Relaxed structures: NbRu3O8

In NbRu3O8 at 5 GPa, every Nb atom was replaced by V, Ta or W. Each began in the structure of NbRu3O8, and the atoms and the lattice relaxed at 5 GPa within its symmetry.

NbRu3O8 (C2/m), at 5 GPa, relaxed in PBEsol (VASP):
{"group": "C2/m", "cell": {"a": 9.152, "b": 6.004, "c": 4.592, "beta": 91.01}, "sites": [["Nb", "2a", 0, 0, 0], ["O", "4i", 0.15, 0.5, 0.3027], ["O", "4i", 0.1533, 0, 0.3061], ["O", "8j", 0.102, 0.2459, 0.7981], ["Ru", "2b", 0, 0.5, 0], ["Ru", "4f", 0.25, 0.25, 0.5]]}

NbRu3O8 (C2/m), at 5 GPa, relaxed in MS-PBEl (VASP):
{"group": "C2/m", "cell": {"a": 9.199, "b": 6.102, "c": 4.613, "beta": 90.91}, "sites": [["Nb", "2a", 0, 0, 0], ["O", "4i", 0.15, 0.5, 0.3033], ["O", "4i", 0.1536, 0, 0.3048], ["O", "8j", 0.101, 0.2442, 0.7994], ["Ru", "2b", 0, 0.5, 0], ["Ru", "4f", 0.25, 0.25, 0.5]]}

NbRu3O8 (C2/m), at 5 GPa, relaxed in LDA (SIESTA):
{"group": "C2/m", "cell": {"a": 9.056, "b": 5.998, "c": 4.565, "beta": 90.99}, "sites": [["Nb", "2a", 0, 0, 0], ["O", "4i", 0.1497, 0.5, 0.3046], ["O", "4i", 0.1525, 0, 0.3093], ["O", "8j", 0.1027, 0.2472, 0.8004], ["Ru", "2b", 0, 0.5, 0], ["Ru", "4f", 0.25, 0.25, 0.5]]}

VRu3O8 (C2/m), at 5 GPa, relaxed in PBEsol (VASP):
{"group": "C2/m", "cell": {"a": 9.197, "b": 5.581, "c": 4.643, "beta": 90.29}, "sites": [["O", "4i", 0.1409, 0.5, 0.7028], ["O", "4i", 0.1431, 0, 0.7129], ["O", "8j", 0.104, 0.2381, 0.2001], ["Ru", "2b", 0, 0.5, 0], ["Ru", "4f", 0.25, 0.25, 0.5], ["V", "2a", 0, 0, 0]]}

VRu3O8 (C2/m), at 5 GPa, relaxed in MS-PBEl (VASP) (doubtful: it relaxed to a cell whose proportions differ from the given one's by over 8%):
{"group": "C2/m", "cell": {"a": 9.003, "b": 6.02, "c": 4.536, "beta": 90.33}, "sites": [["O", "4i", 0.1473, 0.5, 0.3074], ["O", "4i", 0.1513, 0, 0.2946], ["O", "8j", 0.0987, 0.2361, 0.8048], ["Ru", "2b", 0, 0.5, 0], ["Ru", "4f", 0.25, 0.25, 0.5], ["V", "2a", 0, 0, 0]]}

VRu3O8 (C2/m), at 5 GPa, relaxed in LDA (SIESTA):
{"group": "C2/m", "cell": {"a": 8.897, "b": 5.568, "c": 4.681, "beta": 90.29}, "sites": [["O", "4i", 0.1304, 0.5, 0.6822], ["O", "4i", 0.1319, 0, 0.6925], ["O", "8j", 0.1146, 0.2379, 0.1799], ["Ru", "2b", 0, 0.5, 0], ["Ru", "4f", 0.25, 0.25, 0.5], ["V", "2a", 0, 0, 0]]}

TaRu3O8 (C2/m), at 5 GPa, relaxed in PBEsol (VASP):
{"group": "C2/m", "cell": {"a": 9.134, "b": 6.044, "c": 4.583, "beta": 91.03}, "sites": [["O", "4i", 0.1504, 0.5, 0.3034], ["O", "4i", 0.1537, 0, 0.3064], ["O", "8j", 0.1013, 0.2458, 0.7991], ["Ru", "2b", 0, 0.5, 0], ["Ru", "4f", 0.25, 0.25, 0.5], ["Ta", "2a", 0, 0, 0]]}

TaRu3O8 (C2/m), at 5 GPa, relaxed in MS-PBEl (VASP):
{"group": "C2/m", "cell": {"a": 9.186, "b": 6.125, "c": 4.609, "beta": 90.91}, "sites": [["O", "4i", 0.1501, 0.5, 0.304], ["O", "4i", 0.1535, 0, 0.3045], ["O", "8j", 0.1006, 0.244, 0.8003], ["Ru", "2b", 0, 0.5, 0], ["Ru", "4f", 0.25, 0.25, 0.5], ["Ta", "2a", 0, 0, 0]]}

TaRu3O8 (C2/m), at 5 GPa, relaxed in LDA (SIESTA):
{"group": "C2/m", "cell": {"a": 9.045, "b": 6.024, "c": 4.544, "beta": 91.0}, "sites": [["O", "4i", 0.1503, 0.5, 0.3046], ["O", "4i", 0.1534, 0, 0.3064], ["O", "8j", 0.1011, 0.2456, 0.8004], ["Ru", "2b", 0, 0.5, 0], ["Ru", "4f", 0.25, 0.25, 0.5], ["Ta", "2a", 0, 0, 0]]}

WRu3O8 (C2/m), at 5 GPa, relaxed in PBEsol (VASP):
{"group": "C2/m", "cell": {"a": 9.435, "b": 5.609, "c": 4.709, "beta": 90.43}, "sites": [["O", "4i", 0.1443, 0.5, 0.2913], ["O", "4i", 0.1458, 0, 0.2858], ["O", "8j", 0.1034, 0.2402, 0.7909], ["Ru", "2b", 0, 0.5, 0], ["Ru", "4f", 0.25, 0.25, 0.5], ["W", "2a", 0, 0, 0]]}

WRu3O8 (C2/m), at 5 GPa, relaxed in MS-PBEl (VASP):
{"group": "C2/m", "cell": {"a": 9.493, "b": 5.691, "c": 4.739, "beta": 90.53}, "sites": [["O", "4i", 0.1445, 0.5, 0.2929], ["O", "4i", 0.1461, 0, 0.2842], ["O", "8j", 0.1019, 0.2379, 0.7933], ["Ru", "2b", 0, 0.5, 0], ["Ru", "4f", 0.25, 0.25, 0.5], ["W", "2a", 0, 0, 0]]}

WRu3O8 (C2/m), at 5 GPa, relaxed in LDA (SIESTA):
{"group": "C2/m", "cell": {"a": 9.342, "b": 5.612, "c": 4.661, "beta": 90.35}, "sites": [["O", "4i", 0.1447, 0.5, 0.2921], ["O", "4i", 0.1463, 0, 0.2863], ["O", "8j", 0.103, 0.2401, 0.7913], ["Ru", "2b", 0, 0.5, 0], ["Ru", "4f", 0.25, 0.25, 0.5], ["W", "2a", 0, 0, 0]]}
